Relaxed structures: GaInSb2

The amount of Si in GaInSb2 was varied, by putting it in place of one Sb atom (next to 3 Ga and 1 In) in cells of 36, 16 and 8 atoms. In each cell the atoms and the lattice relaxed.

Si substituting for Sb (next to 3 Ga and 1 In) in GaInSb2 (P3m1), 5.56% Si, relaxed in PBE (GPAW):
{"group": "R3m", "cell": {"a": 13.474, "c": 22.308}, "sites": [["Ga", "9b", 0.1025, 0.2049, 0.7811], ["Ga", "9b", 0.11, 0.555, 0.1125], ["Ga", "9b", 0.1111, 0.2221, 0.1111], ["In", "3a", 0, 0, 0.2771], ["In", "3a", 0, 0, 0.6095], ["In", "3a", 0, 0, 0.933], ["In", "18c", 0.0002, 0.3341, 0.2766], ["Sb", "3a", 0, 0, 0.1493], ["Sb", "3a", 0, 0, 0.4821], ["Sb", "9b", 0.1089, 0.2177, 0.9902], ["Sb", "9b", 0.1108, 0.5554, 0.9915], ["Sb", "9b", 0.1108, 0.2216, 0.6597], ["Sb", "18c", 0.0012, 0.3313, 0.8153], ["Si", "3a", 0, 0, 0.8153]]}

Si substituting for Sb (next to 3 Ga and 1 In) in GaInSb2 (P3m1), 12.5% Si, relaxed in PBE (GPAW):
16
Lattice="-2.2203 3.8447 7.4565 2.2195 -3.8452 7.4565 4.4256 7.6818 -0.0004" pbc="T T T"
Sb 2.217 6.454 2.643
Sb -0.05 2.534 2.658
In 2.217 1.287 3.772
In 4.408 5.108 3.792
Sb 2.22 1.308 6.618
Sb 0.023 5.113 6.618
Sb 4.401 5.105 6.623
Si 2.207 8.964 6.622
Ga 2.216 -1.284 7.409
Ga -0.154 2.474 7.377
Ga 4.591 2.475 7.394
Ga 2.219 6.583 7.394
Sb -0.014 2.555 10.081
Sb 2.257 6.383 10.099
In 2.223 1.276 11.229
In 4.418 5.114 11.456

Si substituting for Sb (next to 3 Ga and 1 In) in GaInSb2 (P3m1), 25% Si, relaxed in PBE (GPAW):
8
Lattice="2.1804 -3.7766 0 -4.3608 0 0 0 0 -14.884" pbc="T T T"
Sb -2.18 -1.259 -12.398
In 0 -2.518 -11.158
Sb 0 -2.518 -8.304
Ga -2.18 -1.259 -7.378
Sb -2.18 -1.259 -4.706
In 0 -2.518 -3.39
Si 0 -2.518 -0.769
Ga -2.18 -1.259 -0.3
